Relaxed structures: RuSi

The amount of Re in RuSi was varied, by putting it in place of one Ru atom in cells of 32, 16 and 8 atoms. In each cell the atoms and the lattice relaxed.

Re substituting for Ru in RuSi (P213), 6.25% Re, relaxed in PBE (Quantum ESPRESSO):
{"group": "R3", "cell": {"a": 13.408, "c": 8.203}, "sites": [["Re", "3a", 0, 0, 0.8702], ["Ru", "9b", 0.0001, 0.5, 0.8707], ["Ru", "9b", 0.0026, 0.1265, 0.3769], ["Ru", "9b", 0.0032, 0.6267, 0.3766], ["Ru", "9b", 0.0397, 0.2101, 0.7091], ["Ru", "9b", 0.1683, 0.4593, 0.7095], ["Si", "3a", 0, 0, 0.1636], ["Si", "9b", 0.0001, 0.4996, 0.1623], ["Si", "9b", 0.0541, 0.358, 0.9458], ["Si", "9b", 0.0547, 0.857, 0.9462], ["Si", "9b", 0.137, 0.1125, 0.6129], ["Si", "9b", 0.1421, 0.6959, 0.9453]]}

Re substituting for Ru in RuSi (P213), 12.5% Re, relaxed in PBE (Quantum ESPRESSO):
{"group": "R3", "cell": {"a": 6.714, "c": 16.41}, "sites": [["Re", "3a", 0, 0, 0.9345], ["Ru", "3a", 0, 0, 0.4358], ["Ru", "9b", 0.0017, 0.2514, 0.6885], ["Ru", "9b", 0.0094, 0.2544, 0.1878], ["Si", "3a", 0, 0, 0.0812], ["Si", "3a", 0, 0, 0.5816], ["Si", "9b", 0.1076, 0.7142, 0.4734], ["Si", "9b", 0.1094, 0.7146, 0.9726]]}

Re substituting for Ru in RuSi (P213), 25% Re, relaxed in PBE (Quantum ESPRESSO):
{"group": "R3", "cell": {"a": 6.724, "c": 8.213}, "sites": [["Re", "3a", 0, 0, 0.1311], ["Ru", "9b", 0.0073, 0.7524, 0.6234], ["Si", "3a", 0, 0, 0.8365], ["Si", "9b", 0.1088, 0.3968, 0.0541]]}
